Relaxed structures: Hg2Zn5Se7

One point defect at a time was put into Hg2Zn5Se7: Se vacancy (site 2 of 4); Se vacancy (site 3 of 4). The perfect cell has 28 atoms. Its lattice was held, and the atoms relaxed.

Hg2Zn5Se7 (Imm2), relaxed in HSE06:
{"group": "Imm2", "cell": {"a": 4.113, "b": 28.856, "c": 5.847}, "sites": [["Hg", "4d", 0, 0.1432, 0.0044], ["Se", "2b", 0, 0.5, 0.2586], ["Se", "4d", 0, 0.0672, 0.2613], ["Se", "4d", 0, 0.2186, 0.2638], ["Se", "4d", 0, 0.3584, 0.2175], ["Zn", "2a", 0, 0, 0.9994], ["Zn", "4d", 0, 0.2854, 0.9995], ["Zn", "4d", 0, 0.4317, 0.9995]]}

Hg2Zn5Se7 (Imm2), relaxed in PBEsol:
{"group": "Imm2", "cell": {"a": 4.065, "b": 28.543, "c": 5.79}, "sites": [["Hg", "4d", 0, 0.1433, 0.9947], ["Se", "2b", 0, 0.5, 0.7408], ["Se", "4d", 0, 0.0669, 0.738], ["Se", "4d", 0, 0.219, 0.7349], ["Se", "4d", 0, 0.3586, 0.7851], ["Zn", "2a", 0, 0, 0.0012], ["Zn", "4d", 0, 0.2855, 0.0006], ["Zn", "4d", 0, 0.4321, 0.0008]]}

Hg2Zn5Se7 (Imm2), relaxed in r2SCAN+D3(BJ):
{"group": "Imm2", "cell": {"a": 4.062, "b": 28.584, "c": 5.8}, "sites": [["Hg", "4d", 0, 0.3564, 0.9932], ["Se", "2a", 0, 0, 0.7412], ["Se", "4d", 0, 0.1412, 0.7865], ["Se", "4d", 0, 0.2806, 0.734], ["Se", "4d", 0, 0.4333, 0.7385], ["Zn", "2b", 0, 0.5, 0.0018], ["Zn", "4d", 0, 0.0678, 0.0012], ["Zn", "4d", 0, 0.2143, 0.0001]]}

A neutral Se vacancy (site 2 of 4) in Hg2Zn5Se7 (Imm2), 28-atom cell, relaxed in HSE06:
27
Lattice="-4.1126 0 -5.8473 -4.1126 0 5.8473 -2.0563 14.4282 -2.9236" pbc="T T T"
Se -6.14 12.463 -4.461
Se -6.16 8.15 -4.446
Se -6.166 4.094 -4.177
Zn -6.17 2.007 -2.853
Zn -6.168 6.199 -2.901
Hg -6.229 10.276 -2.869
Se -4.083 1.965 -1.538
Se -4.104 6.278 -1.523
Se -8.235 6.359 -1.525
Se -4.11 10.334 -1.253
Se -8.231 10.591 -1.192
Zn -3.834 0 -0.206
Zn -0.294 0 -0.225
Zn -8.217 13.12 -0.158
Hg -8.162 4.218 0.042
Zn -4.112 8.229 0.023
Zn -8.225 8.379 -0.006
Hg -4.173 4.153 0.054
Zn -4.114 12.421 0.07
Se -6.178 8.069 1.399
Se -6.197 12.442 1.395
Se -2.058 0 1.471
Se -6.175 3.837 1.732
Zn -6.161 1.309 2.765
Zn -6.169 6.049 2.918
Hg -6.106 10.21 2.966
Se -4.141 1.986 4.318

A neutral Se vacancy (site 2 of 4) in Hg2Zn5Se7 (Imm2), 28-atom cell, relaxed in PBEsol:
27
Lattice="-4.0651 0 -5.7902 -4.0651 0 5.7902 -2.0326 14.2715 -2.8951" pbc="T T T"
Se -6.087 8.051 -4.412
Se -6.055 12.328 -4.431
Se -6.095 4.045 -4.125
Zn -6.096 6.13 -2.874
Zn -6.099 1.979 -2.818
Hg -6.167 10.16 -2.843
Se -4.023 1.943 -1.536
Se -4.054 6.22 -1.517
Se -8.14 6.311 -1.52
Se -4.063 10.226 -1.23
Se -8.138 10.51 -1.153
Zn -3.792 0 -0.193
Zn -0.289 0 -0.212
Zn -8.12 12.998 -0.163
Hg -8.061 4.183 0.036
Zn -4.063 8.141 0.021
Zn -8.129 8.304 -0.01
Hg -4.134 4.112 0.052
Zn -4.067 12.292 0.077
Se -6.108 7.96 1.375
Se -6.138 12.305 1.37
Se -2.034 0 1.47
Se -6.106 3.762 1.742
Zn -6.088 1.273 2.733
Zn -6.096 5.967 2.885
Hg -6.029 10.088 2.932
Se -4.106 1.966 4.265

A neutral Se vacancy (site 2 of 4) in Hg2Zn5Se7 (Imm2), 28-atom cell, relaxed in r2SCAN:
27
Lattice="-4.0865 0 -5.8308 -4.0865 0 5.8308 -2.0432 14.3689 -2.9154" pbc="T T T"
Se -6.119 8.097 -4.452
Se -6.097 12.421 -4.449
Se -6.127 4.068 -4.146
Zn -6.128 6.167 -2.902
Hg -6.199 10.215 -2.866
Zn -6.133 1.99 -2.835
Se -4.054 1.948 -1.534
Se -4.076 6.272 -1.537
Se -8.184 6.36 -1.543
Se -4.083 10.301 -1.231
Se -8.181 10.57 -1.164
Zn -3.802 0 -0.198
Zn -0.29 0 -0.21
Zn -8.165 13.092 -0.153
Hg -8.101 4.227 0.033
Hg -4.156 4.154 0.049
Zn -4.084 8.201 0.013
Zn -8.173 8.359 -0.017
Zn -4.09 12.379 0.081
Se -6.141 8.009 1.373
Se -6.163 12.401 1.393
Se -2.044 0 1.476
Se -6.137 3.799 1.751
Zn -6.122 1.277 2.762
Zn -6.13 6.01 2.898
Hg -6.058 10.142 2.948
Se -4.12 1.968 4.309

A neutral Se vacancy (site 2 of 4) in Hg2Zn5Se7 (Imm2), 28-atom cell, relaxed in r2SCAN+D3(BJ):
27
Lattice="-4.0624 0 -5.7996 -4.0624 0 5.7996 -2.0312 14.2918 -2.8998" pbc="T T T"
Se -6.08 8.053 -4.43
Se -6.05 12.365 -4.423
Se -6.09 4.043 -4.121
Zn -6.09 6.134 -2.888
Hg -6.157 10.167 -2.861
Zn -6.095 1.978 -2.806
Se -4.019 1.927 -1.523
Se -4.049 6.239 -1.53
Se -8.138 6.335 -1.539
Se -4.059 10.249 -1.221
Se -8.134 10.528 -1.162
Zn -3.815 0 -0.153
Zn -0.269 0 -0.177
Zn -8.114 13.02 -0.183
Hg -4.126 4.125 0.039
Hg -8.059 4.206 0.021
Zn -4.059 8.158 0.012
Zn -8.125 8.327 -0.021
Zn -4.064 12.314 0.094
Se -6.106 7.957 1.361
Se -6.135 12.339 1.388
Se -2.034 0 1.485
Se -6.103 3.764 1.738
Zn -6.083 1.272 2.717
Zn -6.094 5.965 2.879
Hg -6.028 10.086 2.921
Se -4.104 1.953 4.288

A neutral Se vacancy (site 3 of 4) in Hg2Zn5Se7 (Imm2), 28-atom cell, relaxed in HSE06:
27
Lattice="-4.1126 0 -5.8473 -4.1126 0 5.8473 -2.0563 14.4282 -2.9236" pbc="T T T"
Zn -4.102 7.817 -5.551
Zn -4.098 12.855 -5.564
Se -6.177 8.239 -4.431
Se -6.164 12.371 -4.433
Se -6.146 4.103 -4.24
Zn -6.126 1.966 -2.995
Zn -6.136 6.247 -2.996
Zn -6.125 14.371 -3.004
Hg -7.237 10.308 -2.565
Se -4.082 1.926 -1.58
Se -8.199 6.291 -1.583
Se -4.082 6.318 -1.604
Se -4.077 14.419 -1.577
Se -4.15 10.344 -1.434
Hg -8.203 4.068 -0.069
Hg -4.066 4.14 -0.105
Zn -4.039 8.285 -0.086
Zn -4.031 12.409 -0.09
Se -6.138 0.012 1.354
Se -6.094 8.197 1.366
Se -6.098 12.415 1.362
Se -6.125 4.113 1.588
Zn -6.144 2.016 2.865
Zn -6.146 6.234 2.86
Zn -6.148 14.384 2.851
Hg -5.904 10.307 3.274
Se -4.076 1.916 4.252

A neutral Se vacancy (site 3 of 4) in Hg2Zn5Se7 (Imm2), 28-atom cell, relaxed in PBEsol:
27
Lattice="-4.0651 0 -5.7902 -4.0651 0 5.7902 -2.0326 14.2715 -2.8951" pbc="T T T"
Zn -4.065 7.794 -5.52
Zn -4.065 12.666 -5.531
Se -6.144 8.17 -4.406
Se -6.135 12.215 -4.41
Se -6.107 4.062 -4.192
Zn -6.09 1.936 -2.976
Zn -6.087 6.19 -2.98
Zn -6.081 14.201 -2.988
Hg -6.773 10.196 -2.427
Se -4.066 1.885 -1.578
Se -8.127 6.258 -1.582
Se -4.063 6.273 -1.597
Se -8.126 14.261 -1.566
Se -4.062 14.251 -1.57
Se -4.073 10.235 -1.466
Hg -8.133 4.046 -0.082
Hg -4.054 4.095 -0.122
Zn -4.058 8.215 -0.087
Zn -4.057 12.266 -0.092
Se -6.046 8.164 1.379
Se -6.054 12.222 1.374
Se -6.081 4.069 1.59
Zn -6.098 1.971 2.831
Zn -6.104 6.19 2.814
Zn -6.108 14.201 2.807
Hg -5.499 10.196 3.354
Se -4.057 1.881 4.208

A neutral Se vacancy (site 3 of 4) in Hg2Zn5Se7 (Imm2), 28-atom cell, relaxed in r2SCAN:
27
Lattice="-4.0865 0 -5.8308 -4.0865 0 5.8308 -2.0432 14.3689 -2.9154" pbc="T T T"
Zn -4.084 12.78 -5.562
Zn -4.084 7.814 -5.544
Se -6.16 12.317 -4.452
Se -6.17 8.206 -4.447
Se -6.139 4.087 -4.217
Zn -6.12 1.948 -3.002
Zn -6.122 6.228 -3.002
Zn -6.113 14.303 -3.011
Hg -6.83 10.267 -2.422
Se -4.087 1.899 -1.594
Se -8.17 6.301 -1.592
Se -4.083 6.321 -1.617
Se -8.169 14.362 -1.578
Se -4.082 14.351 -1.587
Se -4.092 10.305 -1.46
Hg -8.177 4.059 -0.088
Hg -4.073 4.131 -0.132
Zn -4.078 8.264 -0.086
Zn -4.077 12.357 -0.093
Se -6.081 8.205 1.379
Se -6.09 12.319 1.372
Se -6.112 4.097 1.603
Zn -6.131 1.991 2.845
Zn -6.13 6.231 2.831
Zn -6.137 14.297 2.823
Hg -5.529 10.267 3.419
Se -4.078 1.887 4.229

A neutral Se vacancy (site 3 of 4) in Hg2Zn5Se7 (Imm2), 28-atom cell, relaxed in r2SCAN+D3(BJ):
27
Lattice="-4.0624 0 -5.7996 -4.0624 0 5.7996 -2.0312 14.2918 -2.8998" pbc="T T T"
Zn -4.062 7.814 -5.53
Zn -4.062 12.674 -5.548
Se -6.137 8.188 -4.419
Se -6.127 12.227 -4.427
Se -6.106 4.071 -4.196
Zn -6.088 1.939 -2.991
Zn -6.088 6.205 -2.992
Zn -6.08 14.213 -3
Hg -6.747 10.213 -2.37
Se -4.066 1.879 -1.588
Se -8.125 6.283 -1.587
Se -4.062 6.293 -1.607
Se -8.124 14.27 -1.573
Se -4.062 14.27 -1.579
Se -4.062 10.252 -1.462
Hg -8.132 4.046 -0.099
Hg -4.054 4.104 -0.14
Zn -4.061 8.226 -0.08
Zn -4.061 12.29 -0.087
Se -6.049 8.188 1.379
Se -6.059 12.225 1.371
Se -6.08 4.077 1.594
Zn -6.098 1.973 2.823
Zn -6.099 6.207 2.808
Zn -6.106 14.207 2.802
Hg -5.455 10.212 3.44
Se -4.058 1.872 4.206
